Computed properties of Mg2SeCl2 (P-3m1)

Mg2SeCl2 was built from Mg2SeBr2 (P-3m1) by replacing Br by Cl.

The geometry is from r2SCAN+D3(BJ) (VASP, 450 eV cutoff) under symmetry constraints. Single-point runs followed with the hybrid HSE06+D3(BJ) (VASP).

Computing times, on virtual CPUs of a shared Intel Xeon server
Method | k-points | One run
r2SCAN+D3(BJ) (VASP) | 8×8×3 | 49 s on 1 CPU
TM (VASP) | 8×8×3 | 51 s on 1 CPU
HSE06+D3(BJ) (VASP) | 4×4×2 | 1.8 min on 1 CPU
RS-DDH (VASP) | 4×4×2 | 62 s on 1 CPU
HSE06+BSE (VASP) | 9×9×3 | 13 min on 16 CPUs
One run is the wall time to compute the 5-atom cell from scratch, at fixed geometry with those k-points, plus any analysis of its bands, orbitals and charges, which differs between methods. One run of RS-DDH (VASP) leaves out the run for its permittivity. The time of a method with +BSE in its name includes its semilocal bands and screening, but not the run whose gap it borrows.

For the thermal conductivity, force constants were fitted to randomly displaced supercells, with k-meshes of their own, for the phonons' Boltzmann equation with three-phonon, four-phonon and isotope scattering. The crystal is perfect, ordered and at its 0 K volume, and conduction and scattering by electrons are left out. With r2SCAN or PBEsol, half of about 90 measured crystals came within a fifth and nine in ten within a factor of 2, not counting the softest and most anharmonic, for which no value is given. Heat that tunnels between modes is added, by Wigner's formula. Where no program gave Born charges under r2SCAN, PBEsol's were used, which in eleven tests changed a value by up to 4%. In about ten layered crystals, r2SCAN with dispersion was typically 40% too high along the layers, and 0.8 to 2.2 times the measured value across them. A learned potential lacks long-range dipole forces, and is typically 10 to 25% from DFT.

data_Mg2SeCl2
_symmetry_space_group_name_H-M 'P-3m1'
_symmetry_Int_Tables_number 164
_cell_length_a 3.728
_cell_length_b 3.728
_cell_length_c 8.85
_cell_angle_alpha 90
_cell_angle_beta 90
_cell_angle_gamma 120
loop_
_atom_site_label
_atom_site_fract_x
_atom_site_fract_y
_atom_site_fract_z
Mg1 0.3333 0.6667 0.1811
Se1 0 0 0
Cl1 0.6667 0.3333 0.3295

At 0 K, r2SCAN+D3(BJ) finds no imaginary vibration at the zone centre.

Method | Band gap (eV) | Formation energy (eV/atom) | Volume per atom (Å³) | Mean lattice thermal conductivity at 300 K (W/(m K))
r2SCAN+D3(BJ) | 3.68 | −1.898 | 21.30 | 4.83
HSE06+D3(BJ) | 4.00 | n/a | n/a | n/a

In r2SCAN+D3(BJ) the valence edge is mainly Se p; the conduction edge is mainly Mg s. Excitons were added by the Bethe-Salpeter equation (HSE06+BSE, in VASP), on r2SCAN bands moved rigidly to the gap of HSE06+D3(BJ). The equation's k-mesh and limited bands can put its refractive index 5% off, or 10% near the absorption edge. HSE06's gap is often 1 to 3 eV too narrow in a wide-gap crystal, and about 1 eV in a thin film, which puts the excitons too low by as much, and an index up to 15% too high. In HSE06+BSE, the mean refractive index at 589 nm is 2.15.